Ni5CuIn2 (R-3m)

Ni5CuIn2 was modelled from Ni5CuSn2 (R-3m; itself made from Ni3Sn by substitution) by replacing Sn by In.

Our DFT code relaxed the cell in r2SCAN, with our DFT code's soft PAW datasets, plane waves to 500 eV, Gaussian smearing of 0.1 eV. That geometry also served for the hybrid HSE06 (our DFT code). A copy was also relaxed with PBEsol (our DFT code) and the machine-learned potential PET-OMat-S.

Computing times, on virtual CPUs of a shared AMD EPYC server
Method | k-points | One run
r2SCAN (our DFT code) | 11×11×11 | 2.4 min on 1 CPU
r2SCAN (VASP) | 11×11×11 | not given
PBEsol (our DFT code) | 11×11×11 | 84 s on 1 CPU
HSE06 (our DFT code) | 9×9×9 | 67 s on 12 CPUs
PET-OMat-S | n/a | under 1 s on 1 CPU
One run is the wall time to compute the 8-atom cell from scratch, at fixed geometry with those k-points, plus any analysis of its bands, orbitals and charges, which differs between methods.

A machine-learned potential finds that this structure, once disturbed, distorts and gains at least 26 meV per atom. The properties listed below are for a state with no moment on Ni. HSE06 tends to make a metal's bands too wide and its moments too large, so a GGA is often nearer to measurement. The density of states is a broadened average over interpolated bands, and can be 20% or more from the value at the Fermi level itself.

The crystal is trigonal (R-3m). Its primitive cell in POSCAR format:
Ni5CuIn2
1.0
-4.1649 0 0
2.0824 -3.6069 0
2.0824 1.2023 6.7984
Ni Cu In
5 1 2
Direct
0 0.5 0.5
0.2495 0.1247 0.3742
0.7505 0.8753 0.6258
0.2501 0.6251 0.8752
0.7499 0.3749 0.1248
0 0 0
0.5023 0.7512 0.2535
0.4977 0.2488 0.7465

At 0 K, PBEsol finds no imaginary vibration at the zone centre, though PET-OMat-S finds almost no stiffness against one strain.

Method | Formation energy (eV/atom) | Volume per atom (Å³) | Density of states at E_F (states/eV per atom) | Highest phonon at Γ (cm⁻¹)
r2SCAN | −0.023 | 12.77 | 0.66 | n/a
HSE06 | n/a | n/a | 0.44 | n/a
PBEsol | −0.053 | 12.63 | 0.68 | 240
PET-OMat-S | −0.036 | 13.18 | n/a | 227

It has no band gap in r2SCAN, and the states at the Fermi level are mainly Ni d. It has none in HSE06 either.